Ni2Cu4In7Sn (Pm)

Ni2Cu4In7Sn was built from NiCu2Sn4 (R-3m) by replacing 87.5% of the Sn by Sb in an ordered pattern, then replacing Sb by In.

The geometry is from r2SCAN (VASP, 500 eV cutoff) under symmetry constraints. Values from the machine-learned potential MACE-MPA-0 follow a separate relaxation.

Computing times, on virtual CPUs of a shared Intel Xeon server
Method | k-points | One run
r2SCAN (VASP) | 7×4×3 | not given
r2SCAN (GPAW) | 7×4×3 | 25 min on 8 CPUs
mBEEF (VASP) | 7×4×3 | not given
MACE-MPA-0 | n/a | under 1 s on 1 CPU
One run is the wall time to compute the 14-atom cell from scratch, at fixed geometry with those k-points, plus any analysis of its bands, orbitals and charges, which differs between methods.

The properties listed below are for a state with no moment on Ni. The density of states is a broadened average over interpolated bands, and can be 20% or more from the value at the Fermi level itself.

The crystal is monoclinic (Pm). Its primitive cell in extended XYZ format, in Å:
14
Lattice="-2.1099 3.6544 0 6.2946 3.6342 0.0159 -2.1143 -1.2207 -8.8178" pbc="T T T"
Ni -2.094 -1.209 -8.794
Ni 2.072 3.633 -0.022
Cu 4.144 2.393 -6.347
Cu 0.031 2.454 -6.38
Cu -0.016 -0.009 -2.423
Cu 2.092 3.644 -2.448
In 4.206 2.429 -3.477
In -0.04 2.413 -3.48
In -0.004 -0.002 -5.362
In -2.114 1.216 -7.665
In 2.069 1.195 -7.741
In 4.2 4.861 -1.076
In 2.09 1.207 -1.147
Sn 2.092 3.644 -5.26

Method | Formation energy (eV/atom) | Volume per atom (Å³) | Bulk modulus (GPa) | Density of states within 0.4 eV of E_F (states/eV per atom)
r2SCAN | −0.020 | 19.31 | n/a | 0.41
MACE-MPA-0 | 0.002 | 20.05 | 63 | n/a

It has no band gap in r2SCAN.

At 0 K, MACE-MPA-0 finds no imaginary vibration in a supercell of 28 atoms.